Crystal record: MnCoFe6 (Pmm2)

This crystal was derived from MnCoNi6 (Pmm2; itself made from Ni3Fe by substitution) by replacing Ni by Fe.

How was it computed?
Structure relaxed by PBEsol in the program VASP. Relaxed separately: the machine-learned potential MACE-MPA-0.

Computing times, on virtual CPUs of a shared server
Method | k-points | One run
PBEsol (VASP) | 10×8×9 | 97 s on 4 CPUs
r2SCAN (VASP) | 10×8×9 | 7.2 min on 6 CPUs
MACE-MPA-0 | n/a | under 1 s on 1 CPU
One run is the wall time to compute the 8-atom cell from scratch, at fixed geometry with those k-points, plus any analysis of its bands, orbitals and charges, which differs between methods.

The density of states is a broadened average over interpolated bands, and can be 20% or more from the value at the Fermi level itself. The properties listed below are for a state with no moment on Co, Fe or Mn. The formation energy's elemental references include antiferromagnetic fcc Mn.

Where are the atoms?
The crystal is orthorhombic (Pmm2). Its primitive cell in fractional coordinates:
a, b, c = 3.845, 4.863, 4.215 Å; α, β, γ = 90°, 90°, 90°
Mn 0.5 0 0.1663
Co 0 0.5 0.8344
Fe 0 0 0.829
Fe 0.5 0.5 0.1642
Fe 0.5 0.2517 0.6676
Fe 0 0.7496 0.3355
Fe 0 0.2504 0.3355
Fe 0.5 0.7483 0.6676

What is known of its stability?
At 0 K, MACE-MPA-0 finds no imaginary vibration in a supercell of 64 atoms.

What does the calculation predict?
Property | PBEsol | MACE-MPA-0
Formation energy (eV/atom) | −0.021 | 0.096
Volume per atom (Å³) | 9.85 | 10.96
Bulk modulus (GPa) | n/a | 81
Density of states at E_F (states/eV per atom) | 1.20 | n/a

It has no band gap in PBEsol, and the states at the Fermi level are mainly Fe d. The force field MEAM disagrees on the bulk modulus, giving 175 GPa.